Relaxed structures: Pt

Films of Pt with (11-20) faces were cut to different thicknesses. Each has the bulk's composition, and bare surfaces. The in-plane lattice was held at the bulk's, and all atoms relaxed.

Pt (P63/mmc), relaxed in PBE (VASP):
{"group": "P6_3/mmc", "cell": {"a": 2.758, "c": 4.776}, "sites": [["Pt", "2c", "1/3", "2/3", 0.25]]}

The (11-20) surface of Pt (P63/mmc), 4.1 Å film, relaxed in PBE (VASP):
6
Lattice="4.7758 0 0 0 4.7778 0 0 0 15.7558" pbc="T T F"
Pt 3.582 0.612 6.592
Pt 1.194 4.166 6.592
Pt 1.194 1.764 7.878
Pt 3.582 3.014 7.878
Pt 3.582 0.612 9.164
Pt 1.194 4.166 9.164

The (11-20) surface of Pt (P63/mmc), 5.5 Å film, relaxed in PBE (VASP):
8
Lattice="4.7758 0 0 0 4.7778 0 0 0 17.1337" pbc="T T F"
Pt 3.582 0.685 6.704
Pt 1.194 4.093 6.704
Pt 1.194 1.695 7.609
Pt 3.582 3.083 7.609
Pt 3.582 0.694 9.525
Pt 1.194 4.084 9.525
Pt 1.194 1.704 10.43
Pt 3.582 3.074 10.43

The (11-20) surface of Pt (P63/mmc), 6.9 Å film, relaxed in PBE (VASP):
10
Lattice="4.7758 0 0 0 4.7778 0 0 0 18.5116" pbc="T T F"
Pt 3.582 0.682 6.659
Pt 1.194 4.096 6.659
Pt 1.194 1.698 7.76
Pt 3.582 3.08 7.76
Pt 3.582 0.727 9.256
Pt 1.194 4.051 9.256
Pt 1.194 1.698 10.752
Pt 3.582 3.08 10.752
Pt 3.582 0.682 11.853
Pt 1.194 4.096 11.853

The (11-20) surface of Pt (P63/mmc), 8.3 Å film, relaxed in PBE (VASP):
12
Lattice="4.7758 0 0 0 4.7778 0 0 0 19.8895" pbc="T T F"
Pt 3.582 0.672 6.65
Pt 1.194 4.106 6.65
Pt 1.194 1.696 7.77
Pt 3.582 3.082 7.77
Pt 3.582 0.755 9.309
Pt 1.194 4.022 9.309
Pt 1.194 1.634 10.581
Pt 3.582 3.144 10.581
Pt 3.582 0.693 12.119
Pt 1.194 4.085 12.119
Pt 1.194 1.717 13.239
Pt 3.582 3.061 13.239
